Relaxed structures: Sc2CF2

One point defect at a time was put into a sheet of Sc2CF2: C vacancy; Sc vacancy; F vacancy. The perfect cell has 35 atoms. Its lattice was held, and the atoms relaxed.

A sheet of Sc2CF2, relaxed in PBEsol (VASP):
35
Lattice="-1.6228 8.4322 0 -6.4911 -5.6215 0 0 0 17.8028" pbc="T T F"
F -6.491 -1.874 6.511
F -3.246 -1.874 6.511
F -4.868 0.937 6.511
F -1.623 0.937 6.511
F -6.491 3.748 6.511
F -3.246 3.748 6.511
F -1.623 6.558 6.511
Sc -6.491 -3.748 7.64
Sc -4.868 -0.937 7.64
Sc -1.623 -0.937 7.64
Sc -6.491 1.874 7.64
Sc -3.246 1.874 7.64
Sc -4.868 4.685 7.64
Sc -1.623 4.685 7.64
C -4.868 -2.811 8.901
C -6.491 0 8.901
C -3.246 0 8.901
C 0 0 8.901
C -4.868 2.811 8.901
C -1.623 2.811 8.901
C -3.246 5.621 8.901
Sc -6.491 -1.874 10.163
Sc -3.246 -1.874 10.163
Sc -4.868 0.937 10.163
Sc -1.623 0.937 10.163
Sc -6.491 3.748 10.163
Sc -3.246 3.748 10.163
Sc -1.623 6.558 10.163
F -6.491 -3.748 11.292
F -4.868 -0.937 11.292
F -1.623 -0.937 11.292
F -6.491 1.874 11.292
F -3.246 1.874 11.292
F -4.868 4.685 11.292
F -1.623 4.685 11.292

A neutral C vacancy in a sheet of Sc2CF2, 35-atom cell, relaxed in PBEsol (VASP):
34
Lattice="-1.6228 8.4322 0 -6.4911 -5.6215 0 0 0 17.8028" pbc="T T F"
F -6.49 -1.87 6.478
F -3.25 -1.875 6.478
F -4.865 0.934 6.478
F -1.55 0.897 6.534
F -6.562 3.704 6.534
F -3.246 3.748 6.482
F -1.625 6.641 6.534
Sc -6.49 -3.648 7.604
Sc -1.71 -0.986 7.604
Sc -6.405 1.823 7.604
Sc -3.221 1.876 7.644
Sc -4.879 4.662 7.644
Sc -1.637 4.705 7.644
Sc -4.868 -0.937 7.658
C -4.882 -2.83 8.901
C -6.501 0.022 8.901
C -3.222 -0.002 8.901
C -4.892 2.813 8.901
C -1.613 2.789 8.901
C -3.232 5.641 8.901
Sc -3.246 3.748 10.145
Sc -6.477 -1.894 10.159
Sc -3.235 -1.851 10.159
Sc -4.893 0.935 10.159
Sc -1.708 0.988 10.199
Sc -6.404 3.797 10.199
Sc -1.624 6.459 10.199
F -6.489 -3.83 11.269
F -4.868 -0.937 11.321
F -1.552 -0.894 11.269
F -6.564 1.913 11.269
F -3.249 1.877 11.325
F -4.864 4.686 11.325
F -1.624 4.68 11.325

A neutral Sc vacancy in a sheet of Sc2CF2, 35-atom cell, spin-polarized, relaxed in PBEsol (VASP):
34
Lattice="-1.6228 8.4322 0 -6.4911 -5.6215 0 0 0 17.8028" pbc="T T F"
F -6.504 -1.88 6.486
F -3.232 -1.875 6.474
F -4.876 0.926 6.474
F -1.629 0.949 6.474
F -6.491 3.748 6.523
F -3.244 3.762 6.486
F -1.611 6.55 6.486
Sc -6.487 -3.747 7.635
Sc -1.635 -0.957 7.587
Sc -4.88 -0.917 7.587
Sc -6.494 1.877 7.635
Sc -3.222 1.874 7.587
Sc -4.87 4.681 7.635
Sc -1.623 4.685 7.636
C -4.869 -2.737 8.858
C -6.484 -0.001 8.873
C -3.246 0 8.872
C -0.063 -0.037 8.858
C -4.805 2.774 8.858
C -1.627 2.805 8.873
C -3.248 5.628 8.873
Sc -6.485 -1.93 10.229
Sc -3.252 -1.922 10.217
Sc -4.907 0.967 10.217
Sc -1.578 0.955 10.217
Sc -3.297 3.77 10.229
Sc -1.577 6.592 10.229
F -1.623 4.685 11.245
F -4.852 -0.96 11.267
F -1.611 -0.911 11.267
F -3.274 1.871 11.267
F -6.852 -3.547 11.411
F -6.484 1.461 11.411
F -4.514 4.897 11.411

A neutral F vacancy in a sheet of Sc2CF2, 35-atom cell, spin-polarized, relaxed in PBEsol (VASP):
34
Lattice="-1.6228 8.4322 0 -6.4911 -5.6215 0 0 0 17.8028" pbc="T T F"
F -6.495 -1.885 6.511
F -3.255 -1.879 6.501
F -4.868 0.937 6.504
F -1.611 0.939 6.511
F -3.236 3.742 6.501
F -6.499 3.757 6.511
F -1.623 6.57 6.501
Sc -4.872 -0.941 7.624
Sc -1.626 -0.948 7.632
Sc -6.493 1.879 7.624
Sc -3.241 1.873 7.624
Sc -4.857 4.687 7.632
Sc -1.631 4.693 7.632
Sc -6.491 -3.748 7.69
C -4.869 -2.811 8.939
C -6.489 0.008 8.892
C -3.254 -0.002 8.892
C 0 0 8.939
C -4.862 2.804 8.892
C -1.622 2.811 8.939
C -3.246 5.621 8.904
Sc -6.49 -1.759 10.107
Sc -1.723 0.881 10.107
Sc -6.392 3.689 10.107
Sc -3.261 -1.9 10.162
Sc -4.868 0.937 10.154
Sc -3.215 3.748 10.162
Sc -1.638 6.585 10.162
F -4.897 -0.934 11.314
F -1.64 -0.915 11.317
F -3.234 1.848 11.314
F -6.475 1.897 11.314
F -4.879 4.659 11.317
F -1.595 4.688 11.317
